Relaxed structures: GeSe2

Films of GeSe2 with (110) faces were cut to different thicknesses. Each has the bulk's composition, and bare surfaces. The in-plane lattice was held at the bulk's, and all atoms relaxed.

The (110) surface of GeSe2 (I-42d), 12.9 Å film, relaxed in PBE (GPAW):
18
Lattice="6.4451 -0.0113 0 -0.7696 6.399 0 0 0 23.8496" pbc="T T F"
Se 5.293 1.454 5.456
Se 1.89 3.86 6.674
Ge -0.279 2.869 6.876
Se 2.459 0.802 8.718
Ge 2.903 3.161 8.733
Se 5.172 3.965 8.717
Se 1.985 3.985 10.798
Ge 2.437 6.34 10.836
Se 5.483 0.707 10.947
Se 2.26 0.713 12.903
Ge 5.66 6.334 13.014
Se 5.208 3.979 13.052
Se 5.682 0.796 15.131
Ge -0.319 3.167 15.116
Se 1.95 3.97 15.132
Ge 2.943 2.863 16.974
Se 5.112 3.854 17.176
Se 2.071 1.46 18.393
